Crystal record: EuLaB12 (P4/mmm)

The starting structure is Materials Project mp-1222902.

VASP relaxed the atoms and the lattice in PBE+U, with PBE PAW potentials (B, La, Eu), a 520 eV cutoff, Gaussian smearing of 0.1 eV, U = 6 eV on Eu f and 6×6×3 k-points along the computed cell's own vectors. The spins are collinear and spin–orbit coupling is left out, so no moment has an orbital part. An atom's moment is the part within a sphere round it, so the atoms' moments needn't add up to the cell's. In a test, a search of spin orders like the one below ended with antiparallel spins for three in four known antiferromagnets, and with parallel ones for seven in eight ferromagnets.

Computing times, on virtual CPUs of a shared server
Method | k-points | Work | Runs | Total CPU time
PBE+U (VASP) | 6×6×3 | 1 cell of 14 atoms, relaxed | 6 | 19 h
A total includes any relaxation, mostly from another method's geometry, and further runs for band edges, spin states, other properties or references, whose cells and meshes can differ.

The PBE+U formation energy is against the pure elements, each relaxed by the same method, and has no fitted corrections. In a test on known compounds, such values lay typically 0.05 eV per atom from measured enthalpies, and over 0.18 in one case of ten. It doesn't show whether the crystal is stable against other compounds.

The crystal is tetragonal (P4/mmm). Its 14-atom cell in extended XYZ format, in Å:
14
Lattice="4.1651 0 0 0 4.1651 0 0 0 8.3352" pbc="T T T"
B 0.837 2.083 2.09
B 0.837 2.083 6.246
B 2.083 2.083 3.334
B 2.083 2.083 7.495
B 2.083 0.837 2.09
B 2.083 0.837 6.246
B 2.083 2.083 0.84
B 2.083 2.083 5.002
B 2.083 3.328 2.09
B 2.083 3.328 6.246
B 3.328 2.083 2.09
B 3.328 2.083 6.246
La 0 0 4.168
Eu 0 0 0

Spin moments in μB, in the same order of atoms:
PBE+U: 0.00 0.00 0.00 −0.01 0.00 0.00 −0.01 0.00 0.00 0.00 0.00 0.00 −0.01 6.69

Net spin moment of the 14-atom cell: PBE+U gives 6.96 μB
Formation energy: PBE+U gives −0.514 eV/atom
Volume: PBE+U gives 10.33 Å³ per atom

In PBE+U the state given has parallel spins, and no gap or one of under 0.1 eV. Its spins started with sizes of 7 μB on Eu. The crystal was first relaxed from a start with parallel spins, and two other patterns of signs were then tried at that geometry. The first state is the one given. The nearest other had antiparallel spins that cancel, and lay within 1 meV per atom of Eu of it, above or below. So small a difference leaves the true order open. The relaxation kept the symmetry of the atoms and their starting spins. Any distortions of under 0.02 Å were then averaged out.